Relaxed structures: Ba3SrSn4O12

In Ba3SrSn4O12, every Sr atom was replaced by Mg, Cd or Pb. Each began in the structure of Ba3SrSn4O12, and the atoms and the lattice relaxed within its symmetry.

Ba3SrSn4O12 (Pmm2), relaxed in PBEsol (VASP):
{"group": "Pmm2", "cell": {"a": 5.818, "b": 8.208, "c": 5.846}, "sites": [["Ba", "1b", 0, 0.5, 0.9985], ["Ba", "1c", 0.5, 0, 0.5007], ["Ba", "1d", 0.5, 0.5, 0.5037], ["O", "1a", 0, 0, 0.5557], ["O", "1b", 0, 0.5, 0.4656], ["O", "1c", 0.5, 0, 0.964], ["O", "1d", 0.5, 0.5, 0.0377], ["O", "4i", 0.2438, 0.2246, 0.2441], ["O", "4i", 0.2509, 0.2675, 0.7491], ["Sn", "2g", 0, 0.248, 0.5002], ["Sn", "2h", 0.5, 0.2483, 0.0003], ["Sr", "1a", 0, 0, 0.0003]]}

Ba3CdSn4O12 (Pmm2), held on the lattice of Ba3SrSn4O12, relaxed in PBEsol (VASP):
{"group": "Pmm2", "cell": {"a": 5.818, "b": 8.208, "c": 5.846}, "sites": [["Ba", "1b", 0, 0.5, 0.9955], ["Ba", "1c", 0.5, 0, 0.5012], ["Ba", "1d", 0.5, 0.5, 0.5036], ["Cd", "1a", 0, 0, 0.0199], ["O", "1a", 0, 0, 0.6113], ["O", "1b", 0, 0.5, 0.4514], ["O", "1c", 0.5, 0, 0.9479], ["O", "1d", 0.5, 0.5, 0.0513], ["O", "4i", 0.2351, 0.2074, 0.2367], ["O", "4i", 0.2578, 0.2803, 0.7416], ["Sn", "2g", 0, 0.2454, 0.505], ["Sn", "2h", 0.5, 0.2453, 0.9973]]}
